Ag6CuCrF12 (R-3)

The starting structure is that of Li3CuF6 (R-3), with the Cu on one of its sites replaced by Cr, and Li replaced by Ag.

Method
VASP relaxed the atoms and the lattice in PBE+U, with PBE PAW potentials (F, Cr_pv, Cu, Ag), a 520 eV cutoff, Gaussian smearing of 0.05 eV, U = 3.7 eV on Cr d and 3×3×3 k-points along the computed cell's own vectors. r2SCAN was run once at that geometry, with no U, from the same starting spins. Its potential for Cr has the 3p shell in the core. The spins are collinear and spin–orbit coupling is left out, so no moment has an orbital part. An atom's moment is the part within a sphere round it, so the atoms' moments needn't add up to the cell's. In a test, such moments on V to Ni lay typically 0.2 to 0.4 μB from measured ordered moments. In a test, a search of spin orders like the one below ended with antiparallel spins for three in four known antiferromagnets, and with parallel ones for seven in eight ferromagnets.

Computing times, on virtual CPUs of a shared Intel Xeon server
Method | k-points | Work | Runs | Total CPU time
PBE+U (VASP) | 3×3×3 | 1 cell of 20 atoms, relaxed | 6 | 82 min
r2SCAN (VASP) | 3×3×3 | 1 cell of 20 atoms, fixed geometry | 1 | 67 min
A total includes any relaxation, mostly from another method's geometry, and further runs for band edges, spin states, other properties or references, whose cells and meshes can differ.

The PBE+U formation energy is against the pure elements, each relaxed by the same method but with no U on Cr. It includes the fitted corrections of Wang et al. (2021) that the Materials Project uses: −0.462 eV for each F and −1.999 eV for each Cr. In a test on known compounds, such values lay typically 0.05 eV per atom from measured enthalpies, and over 0.18 in one case of ten. It doesn't show whether the crystal is stable against other compounds.

Structure
The crystal is trigonal, R-3 (No. 148, hexagonal axes), with a = 9.798 Å, c = 11.278 Å. These and the sites are of the conventional cell, and the computed one has 20 atoms.

Element | Site | Position | Spin moment in PBE+U (μB) | Spin moment in r2SCAN (μB)
F | 18f | 0.1770, 0.1638, 0.0962 | −0.10 | −0.10
F | 18f | 0.0342, 0.1748, 0.3966 | −0.01 | 0.00
Cr | 3b | 0, 0, 1/2 | 2.92 | 2.87
Cu | 3a | 0, 0, 0 | −0.87 | −0.95
Ag | 18f | 0.3856, 0.0978, 0.0459 | −0.08 | −0.07

Results
Net spin moment of the 20-atom cell: PBE+U gives 1.00 μB, r2SCAN gives 1.00 μB
Formation energy: PBE+U gives −1.723 eV/atom
Volume: PBE+U gives 15.63 Å³ per atom

In PBE+U the state given has antiparallel spins that don't cancel, and a gap at the computed k-points. Its spins started with sizes of 4 μB on Cr and 1 μB on Cu. The crystal was first relaxed from a start with parallel spins, and one other pattern of signs was then tried at that geometry. That lay 4 meV per atom of Cr or Cu below the first state, so it was relaxed in its turn and is the one given. The first had parallel spins, with a net moment of 5.00 μB for this cell. So small a difference leaves the true order open. The relaxation kept the symmetry of the atoms and their starting spins. Any distortions of under 0.02 Å were then averaged out.